Cubic MgBe7C4 from first principles

This crystal was built from Mg2C (Fm-3m) by replacing 87.5% of the Mg by Be in an ordered pattern.

How was it computed?
The geometry is from HSE06 (our DFT code, 420 eV cutoff) under symmetry constraints. Values from r2SCAN (our DFT code) follow a separate relaxation.

Computing times, on virtual CPUs of a shared AMD EPYC server
Method | k-points | One run
HSE06 (our DFT code) | 5×5×5 | 46 s on 1 CPU
r2SCAN (our DFT code) | 5×5×5 | 10 s on 1 CPU
r2SCAN+D3(BJ) (GPAW) | 5×5×5 | not given
DD-PBE0 (VASP) | 3×3×3 | not given
RPA@r2SCAN (VASP) | n/a | not given
One run is the wall time to compute the 12-atom cell from scratch, at fixed geometry with those k-points, plus any analysis of its bands, orbitals and charges, which differs between methods. One run of DD-PBE0 (VASP) leaves out the run for its permittivity. The RPA's time for a cell covers about twenty starts of its program, on the primitive cell and several k-meshes, which count as one run.

The formation energy's elemental references include diamond-cubic C.

Where are the atoms?
The crystal is cubic (P-43m). Its primitive cell in JSON:
{"lattice_angstrom": [[0.0, -4.4758, 0.0], [0.0, 0.0, 4.4758], [-4.4758, 0.0, 0.0]], "species": ["C", "C", "C", "C", "Be", "Be", "Be", "Be", "Be", "Be", "Be", "Mg"], "fractional": [[0.0112, 0.9888, 0.9888], [0.0112, 0.5112, 0.5112], [0.4888, 0.9888, 0.5112], [0.4888, 0.5112, 0.9888], [0.75, 0.25, 0.75], [0.75, 0.75, 0.25], [0.25, 0.25, 0.25], [0.25, 0.75, 0.75], [0.25, 0.75, 0.25], [0.25, 0.25, 0.75], [0.75, 0.75, 0.75], [0.75, 0.25, 0.25]]}

What does the calculation predict?
Band gap (eV): HSE06 gives 1.72, r2SCAN gives 1.33
Formation energy (eV/atom): HSE06 gives −0.069, r2SCAN gives −0.095
Volume per atom (Å³): HSE06 gives 7.47, r2SCAN gives 7.55
Bulk modulus (GPa): HSE06 gives 189, r2SCAN gives 184

In HSE06 the gap is direct in this ordered cell. SG4 typically makes a semiconductor's gap 1.2 eV too narrow. SG4 in the program VASP disagrees on the band gap, giving 0.77 eV. Local-orbital PBEsol+D3(BJ) in the program GPAW disagrees on the band gap, giving 0.88 eV.

What is known of its stability?
At 0 K, PBEsol in our DFT code finds no imaginary vibration at the zone centre. Its HSE06 energy of mixing from Mg2C and Be2C in the Fm-3m structure is +181 meV/atom. The RPA's numerical error is about 5 meV per atom in a crystal with a clear gap and 15 in one without, or at times three times that, so it doesn't resolve smaller differences. In RPA@r2SCAN (VASP), at the HSE06 geometry, this crystal's formation energy from the elements is −0.138 eV/atom, and its energy of mixing from Mg2C and Be2C in the Fm-3m structure is 171.1 meV/atom.